Relaxed structures: RhSi

Films of RhSi with (010) faces were cut to different thicknesses. Each has the bulk's composition, and bare surfaces. The in-plane lattice was held at the bulk's, and all atoms relaxed.

The (010) surface of RhSi (P21/c), 4.6 Å film, relaxed in PBE (VASP):
8
Lattice="4.6074 0.0062 0 -2.2203 5.0734 0 0 0 16.2907" pbc="T T F"
Si -0.047 1.702 6.913
Si 1.147 4.241 6.913
Rh 2.284 2.184 7.26
Rh -1.13 4.717 7.26
Rh 3.517 0.362 9.031
Rh 0.103 2.896 9.031
Si 1.24 0.838 9.378
Si 2.434 3.378 9.378
